Relaxed structures: Ni4Si

The amount of Zn in Ni4Si was varied, by putting it in place of one Ni atom in cells of 30, 20 and 5 atoms. In each cell the atoms and the lattice relaxed.

Ni4Si (I4/m), relaxed in r2SCAN (our DFT code):
{"group": "I4/m", "cell": {"a": 5.424, "c": 3.543}, "sites": [["Ni", "8h", 0.1029, 0.6994, 0.5], ["Si", "2a", 0, 0, 0]]}

Ni4Si (I4/m), relaxed in PBEsol (our DFT code):
{"group": "I4/m", "cell": {"a": 5.421, "c": 3.533}, "sites": [["Ni", "8h", 0.1025, 0.6993, 0.5], ["Si", "2a", 0, 0, 0]]}

Ni4Si (I4/m), relaxed in LDA (VASP):
{"group": "I4/m", "cell": {"a": 5.373, "c": 3.505}, "sites": [["Ni", "8h", 0.1021, 0.6991, 0.5], ["Si", "2a", 0, 0, 0]]}

Ni4Si (I4/m), relaxed in LAK (VASP):
{"group": "I4/m", "cell": {"a": 5.488, "c": 3.614}, "sites": [["Ni", "8h", 0.1046, 0.6998, 0.5], ["Si", "2a", 0, 0, 0]]}

Zn substituting for Ni in Ni4Si (I4/m), 4.17% Zn, relaxed in r2SCAN (our DFT code):
30
Lattice="-2.6722 2.7233 5.3222 -2.6722 2.7233 -5.3222 -5.4453 -5.5476 0" pbc="T T T"
Ni -7.523 -1.154 -3.554
Si -5.378 0.014 -3.483
Ni -3.25 1.058 -3.54
Si -8.109 -2.824 -1.771
Ni -5.959 -1.723 -1.772
Ni -9.2 -0.668 -1.779
Ni -3.794 -0.583 -1.763
Ni -7.005 0.505 -1.782
Ni -1.603 0.543 -1.776
Ni -4.828 1.631 -1.754
Ni -6.475 -3.394 0
Ni -4.3 -2.242 0
Ni -7.514 -1.205 0
Ni -2.178 -1.109 0
Si -0.101 -0.067 0
Si -5.394 -0.038 0
Zn -8.624 0.938 0
Ni -3.227 1.076 0
Ni -6.501 2.149 0
Ni -4.283 3.277 0
Si -8.109 -2.824 1.771
Ni -5.959 -1.723 1.772
Ni -9.2 -0.668 1.779
Ni -3.794 -0.583 1.763
Ni -7.005 0.505 1.782
Ni -1.603 0.543 1.776
Ni -4.828 1.631 1.754
Si -5.378 0.014 3.483
Ni -3.25 1.058 3.54
Ni -7.523 -1.154 3.554

Zn substituting for Ni in Ni4Si (I4/m), 4.17% Zn, relaxed in PBEsol (our DFT code):
30
Lattice="-2.6773 2.7215 5.3062 -2.6773 2.7215 -5.3062 -5.444 -5.5325 0" pbc="T T T"
Ni -7.531 -1.146 -3.543
Si -5.382 0.021 -3.471
Ni -3.252 1.061 -3.529
Si -8.113 -2.81 -1.766
Ni -5.959 -1.714 -1.766
Ni -9.203 -0.656 -1.776
Ni -3.795 -0.576 -1.758
Ni -7.014 0.51 -1.777
Ni -1.608 0.542 -1.77
Ni -4.836 1.635 -1.749
Ni -6.474 -3.38 0
Ni -4.303 -2.237 0
Ni -7.523 -1.196 0
Ni -2.181 -1.106 0
Si -0.101 -0.066 0
Si -5.399 -0.033 0
Zn -8.631 0.945 0
Ni -3.23 1.078 0
Ni -6.506 2.154 0
Ni -4.293 3.276 0
Ni -4.836 1.635 1.749
Si -8.113 -2.81 1.766
Ni -5.959 -1.714 1.766
Ni -9.203 -0.656 1.776
Ni -3.795 -0.576 1.758
Ni -7.014 0.51 1.777
Ni -1.608 0.542 1.77
Ni -7.531 -1.146 3.543
Si -5.382 0.021 3.471
Ni -3.252 1.061 3.529

Zn substituting for Ni in Ni4Si (I4/m), 6.25% Zn, relaxed in r2SCAN (our DFT code):
20
Lattice="-0.0808 -5.5423 -3.5561 5.3661 0.0807 3.5561 -5.3661 -0.0807 3.5561" pbc="T T T"
Ni -1.664 -4.983 -1.777
Ni 0.516 -3.848 -1.773
Si -0.073 -5.531 0
Zn -3.295 -4.558 0
Ni 2.072 -4.408 0
Ni -1.179 -3.321 0
Ni 1.042 -2.191 0
Si 2.668 -2.666 1.713
Ni -1.664 -4.983 1.777
Ni 0.516 -3.848 1.773
Si -2.698 -2.746 1.843
Ni -0.571 -1.694 1.783
Ni 1.56 -0.549 1.782
Ni -1.087 -3.379 3.556
Ni 1.086 -2.224 3.556
Ni -2.109 -1.146 3.556
Ni 3.19 -1.033 3.556
Si 5.262 0.008 3.556
Ni -0.571 -1.694 5.329
Ni 1.56 -0.549 5.331

Zn substituting for Ni in Ni4Si (I4/m), 6.25% Zn, relaxed in PBEsol (our DFT code):
20
Lattice="-0.0698 -5.5268 -3.5438 5.3775 0.0698 3.5438 -5.3775 -0.0698 3.5438" pbc="T T T"
Ni -1.662 -4.968 -1.772
Ni 0.52 -3.84 -1.766
Si -0.062 -5.515 0
Zn -3.292 -4.539 0
Ni 2.087 -4.399 0
Ni -1.172 -3.308 0
Ni 1.045 -2.187 0
Si 2.679 -2.663 1.705
Ni -1.662 -4.968 1.772
Ni 0.52 -3.84 1.766
Si -2.698 -2.733 1.839
Ni -0.566 -1.687 1.779
Ni 1.568 -0.549 1.777
Ni -1.079 -3.365 3.544
Ni 1.091 -2.223 3.544
Ni -2.114 -1.139 3.544
Ni 3.198 -1.038 3.544
Si 5.274 -0.002 3.544
Ni -0.566 -1.687 5.309
Ni 1.568 -0.549 5.31

Zn substituting for Ni in Ni4Si (I4/m), 25% Zn, relaxed in r2SCAN (our DFT code):
5
Lattice="0 0 -3.8926 2.0088 -2.7072 -1.9463 -2.7055 -3.4068 -1.9463" pbc="T T T"
Ni 0.083 -4.136 -5.839
Si 1.974 -2.733 -5.839
Ni -1.458 -3.881 -3.893
Ni 0.746 -2.245 -3.893
Zn -0.729 -1.94 -1.946

Zn substituting for Ni in Ni4Si (I4/m), 25% Zn, relaxed in PBEsol (our DFT code):
5
Lattice="0 0 -3.8879 2.0068 -2.7041 -1.9439 -2.701 -3.4015 -1.9439" pbc="T T T"
Ni 0.083 -4.131 -5.832
Si 1.974 -2.728 -5.832
Ni -1.453 -3.873 -3.888
Ni 0.743 -2.244 -3.888
Zn -0.728 -1.938 -1.944

Zn substituting for Ni in Ni4Si (I4/m), 25% Zn, relaxed in LDA (VASP):
5
Lattice="0 0 -3.8555 1.9896 -2.6814 -1.9277 -2.6787 -3.3735 -1.9277" pbc="T T T"
Ni 0.079 -4.099 -5.783
Si 1.961 -2.703 -5.783
Ni -1.44 -3.84 -3.855
Ni 0.734 -2.227 -3.855
Zn -0.722 -1.922 -1.928

Zn substituting for Ni in Ni4Si (I4/m), 25% Zn, relaxed in LAK (VASP):
5
Lattice="0 0 -3.9485 2.0376 -2.7461 -1.9742 -2.7462 -3.457 -1.9742" pbc="T T T"
Ni 0.083 -4.197 -5.923
Si 2 -2.774 -5.923
Ni -1.48 -3.937 -3.948
Ni 0.764 -2.272 -3.948
Zn -0.746 -1.973 -1.974
